Relaxed structures: ScBN2

In ScBN2, every Sc atom was replaced by In or Sb. Each began in the structure of ScBN2, and the atoms and the lattice relaxed within its symmetry.

ScBN2 (R3), unstable to distortion according to a learned potential, relaxed in PBEsol (GPAW):
{"group": "R3", "cell": {"a": 4.948, "c": 19.713}, "sites": [["B", "3a", 0, 0, 0.0827], ["B", "3a", 0, 0, 0.5797], ["B", "3a", 0, 0, 0.7531], ["N", "9b", 0.0245, 0.7265, 0.5694], ["N", "9b", 0.0769, 0.3361, 0.754], ["Sc", "3a", 0, 0, 0.2021], ["Sc", "3a", 0, 0, 0.4584], ["Sc", "3a", 0, 0, 0.9541]]}

InBN2 (R3), unstable to distortion according to a learned potential, relaxed in PBEsol (GPAW):
{"group": "R3", "cell": {"a": 5.107, "c": 19.524}, "sites": [["B", "3a", 0, 0, 0.2485], ["B", "3a", 0, 0, 0.4223], ["B", "3a", 0, 0, 0.9162], ["In", "3a", 0, 0, 0.0469], ["In", "3a", 0, 0, 0.5547], ["In", "3a", 0, 0, 0.7812], ["N", "9b", 0.0005, 0.4119, 0.5813], ["N", "9b", 0.0705, 0.6914, 0.0954]]}

InBN2 (R3), held on the lattice of ScBN2, relaxed in PBEsol (GPAW):
{"group": "R3", "cell": {"a": 4.948, "c": 19.711}, "sites": [["B", "3a", 0, 0, 0.0837], ["B", "3a", 0, 0, 0.5768], ["B", "3a", 0, 0, 0.7502], ["In", "3a", 0, 0, 0.2179], ["In", "3a", 0, 0, 0.4509], ["In", "3a", 0, 0, 0.9616], ["N", "9b", 0.0322, 0.624, 0.2356], ["N", "9b", 0.0745, 0.3335, 0.7507]]}
